Relaxed structures: Fe2PtPd

Films of Fe2PtPd with (110) faces were cut to different thicknesses. Each has the bulk's composition, and bare surfaces. The in-plane lattice was held at the bulk's, and all atoms relaxed.

Fe2PtPd (P4/mmm), spin-polarized, relaxed in PBEsol:
{"group": "P4/mmm", "cell": {"a": 2.677, "c": 14.844}, "sites": [["Fe", "1a", 0, 0, 0], ["Fe", "1b", 0, 0, 0.5], ["Fe", "2g", 0, 0, 0.2494], ["Pd", "2h", 0.5, 0.5, 0.1243], ["Pt", "2h", 0.5, 0.5, 0.3743]]}

The (110) surface of Fe2PtPd (P4/mmm), 3.8 Å film, spin-polarized, relaxed in PBEsol:
16
Lattice="14.8437 0 0 0 3.7864 0 0 0 14.8932" pbc="T T F"
Pd 1.884 0 6.504
Pt 5.596 0 6.5
Pt 9.248 0 6.5
Pd 12.96 0 6.504
Fe 3.769 1.893 6.632
Fe 7.422 1.893 6.588
Fe 11.075 1.893 6.632
Fe 0 1.893 6.671
Fe 0 0 8.223
Fe 3.769 0 8.261
Fe 7.422 0 8.306
Fe 11.075 0 8.261
Pd 1.884 1.893 8.389
Pt 5.596 1.893 8.393
Pt 9.248 1.893 8.393
Pd 12.96 1.893 8.389

The (110) surface of Fe2PtPd (P4/mmm), 5.7 Å film, spin-polarized, relaxed in PBEsol:
24
Lattice="14.8437 0 0 0 3.7864 0 0 0 16.7863" pbc="T T F"
Pd 1.863 0 6.505
Pt 5.58 0 6.509
Pt 9.264 0 6.509
Pd 12.981 0 6.505
Fe 7.422 1.893 6.499
Fe 3.783 1.893 6.587
Fe 11.061 1.893 6.587
Fe 0 1.893 6.707
Fe 0 0 8.393
Fe 3.733 0 8.393
Fe 7.422 0 8.393
Fe 11.111 0 8.393
Pd 1.913 1.893 8.393
Pt 5.61 1.893 8.393
Pt 9.233 1.893 8.393
Pd 12.93 1.893 8.393
Fe 0 1.893 10.08
Fe 3.783 1.893 10.199
Fe 11.061 1.893 10.199
Pd 1.863 0 10.282
Pt 5.58 0 10.277
Pt 9.264 0 10.277
Pd 12.981 0 10.282
Fe 7.422 1.893 10.288

The (110) surface of Fe2PtPd (P4/mmm), 7.6 Å film, spin-polarized, relaxed in PBEsol:
32
Lattice="14.8437 0 0 0 3.7864 0 0 0 18.6795" pbc="T T F"
Pd 1.836 0 6.488
Pt 5.56 0 6.514
Pt 9.284 0 6.514
Pd 13.008 0 6.488
Fe 7.422 1.893 6.544
Fe 3.756 1.893 6.599
Fe 11.088 1.893 6.599
Fe 0 1.893 6.67
Fe 0 0 8.382
Fe 3.704 0 8.353
Fe 7.422 0 8.351
Fe 11.14 0 8.353
Pd 1.868 1.893 8.387
Pt 5.571 1.893 8.399
Pt 9.273 1.893 8.399
Pd 12.975 1.893 8.387
Pd 1.868 0 10.293
Pt 5.571 0 10.28
Pt 9.273 0 10.28
Pd 12.975 0 10.293
Fe 0 1.893 10.298
Fe 3.704 1.893 10.327
Fe 7.422 1.893 10.329
Fe 11.14 1.893 10.327
Fe 0 0 12.01
Fe 3.756 0 12.081
Fe 7.422 0 12.135
Fe 11.088 0 12.081
Pd 1.836 1.893 12.192
Pt 5.56 1.893 12.166
Pt 9.284 1.893 12.166
Pd 13.008 1.893 12.192

The (110) surface of Fe2PtPd (P4/mmm), 9.5 Å film, spin-polarized, relaxed in PBEsol:
40
Lattice="14.8437 0 0 0 3.7864 0 0 0 20.5727" pbc="T T F"
Pd 1.842 0 6.491
Pt 5.562 0 6.522
Pt 9.282 0 6.522
Pd 13.002 0 6.491
Fe 3.748 1.893 6.609
Fe 7.422 1.893 6.567
Fe 11.095 1.893 6.609
Fe 0 1.893 6.667
Fe 0 0 8.361
Fe 3.697 0 8.351
Fe 7.422 0 8.361
Fe 11.147 0 8.351
Pd 1.86 1.893 8.39
Pt 5.565 1.893 8.405
Pt 9.278 1.893 8.405
Pd 12.984 1.893 8.39
Pd 1.843 0 10.286
Pt 5.549 0 10.286
Pt 9.294 0 10.286
Pd 13.001 0 10.286
Fe 0 1.893 10.286
Fe 3.699 1.893 10.286
Fe 7.422 1.893 10.286
Fe 11.144 1.893 10.286
Fe 0 0 12.212
Fe 3.697 0 12.221
Fe 7.422 0 12.212
Fe 11.147 0 12.221
Pd 1.86 1.893 12.183
Pt 5.565 1.893 12.167
Pt 9.278 1.893 12.167
Pd 12.984 1.893 12.183
Fe 0 1.893 13.906
Fe 3.748 1.893 13.963
Fe 7.422 1.893 14.005
Fe 11.095 1.893 13.963
Pd 1.842 0 14.082
Pt 5.562 0 14.05
Pt 9.282 0 14.05
Pd 13.002 0 14.082
